Relaxed structures: SrBiS2F

Sheets with different numbers of (001) layers were taken from layered SrBiS2F, stacked as in the bulk. Each sheet stands free in vacuum, and its atoms and in-plane lattice relaxed.

SrBiS2F (P4/nmm), relaxed in r2SCAN+D3(BJ) (VASP):
{"group": "P4/nmm", "origin": 2, "cell": {"a": 4.028, "c": 13.914}, "sites": [["Bi", "2c", 0.25, 0.25, 0.3689], ["F", "2a", 0.25, 0.75, 0], ["S", "2c", 0.25, 0.25, 0.1906], ["S", "2c", 0.25, 0.25, 0.6107], ["Sr", "2c", 0.25, 0.25, 0.8963]]}

SrBiS2F (P4/nmm), relaxed in rev-vdW-DF2 (VASP):
{"group": "P4/nmm", "origin": 2, "cell": {"a": 4.044, "c": 13.958}, "sites": [["Bi", "2c", 0.25, 0.25, 0.3698], ["F", "2a", 0.25, 0.75, 0], ["S", "2c", 0.25, 0.25, 0.1904], ["S", "2c", 0.25, 0.25, 0.6081], ["Sr", "2c", 0.25, 0.25, 0.896]]}

A sheet of SrBiS2F (P4/nmm), 1 layer, relaxed in r2SCAN+D3(BJ) (VASP):
10
Lattice="4.0205 0 0 0 4.0205 0 0 0 23.9653" pbc="T T F"
S 0 2.01 6.599
Bi 2.01 0 6.87
S 2.01 0 9.332
Sr 0 2.01 10.531
F 0 0 11.983
F 2.01 2.01 11.983
Sr 2.01 0 13.434
S 0 2.01 14.633
Bi 0 2.01 17.096
S 2.01 0 17.367

A sheet of SrBiS2F (P4/nmm), 1 layer, relaxed in rev-vdW-DF2 (VASP):
10
Lattice="4.0319 0 0 0 4.0319 0 0 0 23.9653" pbc="T T F"
S 0 2.016 6.548
Bi 2.016 0 6.847
S 2.016 0 9.332
Sr 0 2.016 10.522
F 0 0 11.983
F 2.016 2.016 11.983
Sr 2.016 0 13.443
S 0 2.016 14.633
Bi 0 2.016 17.118
S 2.016 0 17.417

A sheet of SrBiS2F (P4/nmm), 2 layers, relaxed in r2SCAN+D3(BJ) (VASP):
20
Lattice="4.0235 0 0 0 4.0235 0 0 0 37.9413" pbc="T T F"
S 0 2.012 6.616
Bi 2.012 0 6.884
S 2.012 0 9.346
Sr 0 2.012 10.543
F 0 0 11.992
F 2.012 2.012 11.992
Sr 2.012 0 13.439
S 0 2.012 14.657
Bi 0 2.012 17.138
S 2.012 0 17.432
S 0 2.012 20.509
Bi 2.012 0 20.803
S 2.012 0 23.284
Sr 0 2.012 24.502
F 0 0 25.949
F 2.012 2.012 25.949
Sr 2.012 0 27.399
S 0 2.012 28.595
Bi 0 2.012 31.058
S 2.012 0 31.325

A sheet of SrBiS2F (P4/nmm), 2 layers, relaxed in rev-vdW-DF2 (VASP):
20
Lattice="4.037 0 0 0 4.037 0 0 0 37.9413" pbc="T T F"
S 0 2.019 6.544
Bi 2.019 0 6.836
S 2.019 0 9.32
Sr 0 2.019 10.506
F 0 0 11.964
F 2.019 2.019 11.964
Sr 2.019 0 13.42
S 0 2.019 14.636
Bi 0 2.019 17.143
S 2.019 0 17.466
S 0 2.019 20.475
Bi 2.019 0 20.799
S 2.019 0 23.305
Sr 0 2.019 24.522
F 0 0 25.977
F 2.019 2.019 25.977
Sr 2.019 0 27.435
S 0 2.019 28.621
Bi 0 2.019 31.105
S 2.019 0 31.397
